Crystal record: Cu5AgSn2Sb2 (Pm)

Cu5AgSn2Sb2 was built from Ag3SnSb (P21/m) by replacing 83.3% of the Ag by Cu in an ordered pattern.

How was it computed?
The geometry is from PBEsol (420 eV cutoff) under symmetry constraints. Values from the hybrid HSE06 and the machine-learned potential PET-OMat-S follow a separate relaxation.

Computing times, on virtual CPUs of a shared AMD EPYC server
Method | k-points | One run
PBEsol | 5×7×4 | 78 s on 1 CPU
r2SCAN | 5×7×4 | 73 s on 1 CPU
HSE06 | 5×7×4 | 5.1 min on 6 CPUs
PET-OMat-S | n/a | under 1 s on 1 CPU
One run is the wall time to compute the 10-atom cell from scratch, at fixed geometry with those k-points, plus any analysis of its bands, orbitals and charges, which differs between methods.

HSE06 tends to make a metal's bands too wide and its moments too large, so a GGA is often nearer to measurement. The density of states is a broadened average over interpolated bands, and can be 20% or more from the value at the Fermi level itself. The k-mesh alone can make changes of about 3% in the density of states, so its trend here is hardly resolved.

What does the calculation predict?
Property | PBEsol | HSE06 | PET-OMat-S
Formation energy (eV/atom) | 0.070 | 0.062 | 0.064
Volume per atom (Å³) | 17.33 | 18.05 | 18.17
Bulk modulus (GPa) | 98 | n/a | 80
Density of states within 0.4 eV of E_F (states/eV per atom) | 0.37 | 0.31 | n/a
Shear modulus (GPa) | 15 | n/a | 16
Debye temperature from elasticity (K) | 172 | n/a | 179

It has no band gap in PBEsol. It has none in HSE06 either.

What is known of its stability?
At 0 K, PBEsol finds no imaginary vibration at the zone centre, though PET-OMat-S finds it unstable, with imaginary vibration in a supercell of 40 atoms (down to 26i cm⁻¹). In PBEsol it is unstable against its elements.

Where are the atoms?
The crystal is monoclinic (Pm). Its primitive cell in POSCAR format:
Cu5AgSn2Sb2
1.0
5.6891 0 -0.0316
0 4.0072 0
-1.4333 0 7.611
Cu Ag Sn Sb
5 1 2 2
Direct
0.0265 0.75 0.2322
0.9826 0.25 0.7735
0.1581 0.75 0.5844
0.5787 0.75 0.2348
0.405 0.25 0.7473
0.8538 0.25 0.4244
0.6728 0.75 0.6406
0.3307 0.25 0.3731
0.2358 0.75 0.9487
0.756 0.25 0.0413